Crystal record: BaBiTe2F (C2/m)

This crystal was modelled from BaSbSe2F (P-1) by replacing Se by Te, then replacing Sb by Bi.

The geometry is from r2SCAN+D3(BJ) (our DFT code, 500 eV cutoff) under symmetry constraints. Values from the hybrid HSE06+D3(BJ) (our DFT code) and rVV10 (our DFT code) follow a separate relaxation.

Computing times, on virtual CPUs of a shared AMD EPYC server
Method | k-points | One run
r2SCAN+D3(BJ) (our DFT code) | 6×6×2 | 83 s on 1 CPU
r2SCAN+D3(BJ) (VASP) | 6×6×2 | not given
rVV10 (our DFT code) | 6×6×2 | 51 s on 1 CPU
r2SCAN-L (VASP) | 6×6×2 | not given
LAK (VASP) | 6×6×2 | not given
SCAN0 (VASP) | 3×3×1 | not given
HSE06+D3(BJ) (our DFT code) | 4×4×1 | 1.8 min on 1 CPU
One run is the wall time to compute the 10-atom cell from scratch, at fixed geometry with those k-points, plus any analysis of its bands, orbitals and charges, which differs between methods. Semilocal runs correct the energies, forces and stresses of HSE06+D3(BJ) (our DFT code) for a coarse k-mesh, and a single run's time leaves them out.

Spin-orbit coupling is left out of the properties listed below, though the crystal holds Bi and Te. HSE06+D3(BJ) (our DFT code): In tests on layered crystals, this functional made a layer's own lattice about 1% too small, and put the layers about 3% too close. The HSE06+D3(BJ) k-mesh is coarse, which can put its gap about 0.05 eV off.

The crystal is monoclinic (C2/m). Its primitive cell in POSCAR format:
BaBiTe2F
1.0
-3.1511 -3.1897 -0.0001
3.1511 -3.1897 -0.0001
0 0.5222 15.8191
F Te Bi Ba
2 4 2 2
Direct
0.2493 0.7507 0
0.7507 0.2493 0
0.2473 0.2473 0.5974
0.7527 0.7527 0.4026
0.7354 0.7354 0.8087
0.2646 0.2646 0.1913
0.7113 0.7113 0.6297
0.2887 0.2887 0.3703
0.2432 0.2432 0.9083
0.7568 0.7568 0.0917

Property | r2SCAN+D3(BJ) | HSE06+D3(BJ) | rVV10
Band gap (eV) | 0.73 | 0.96 | 0.42
Formation energy (eV/atom) | −1.791 | −1.735 | −1.656
Volume per atom (Å³) | 31.80 | 30.24 | 32.84
Harmonic-mean electron mass (m_e) | n/a | 0.608 | 0.286
Harmonic-mean hole mass (m_e) | 1.29 | 1.19 | 1.19

In r2SCAN+D3(BJ) the gap is indirect; the valence edge is mainly Te p; the conduction edge is mainly Bi p. SCAN0 typically makes a semiconductor's gap 0.7 eV too wide. The hybrid SCAN0 in the program VASP disagrees on the band gap, giving 1.76 eV. Local-orbital optB88-vdW in the program CP2K disagrees on the harmonic-mean hole mass, giving 2.08 m_e.

At 0 K, rVV10 finds it unstable against strain.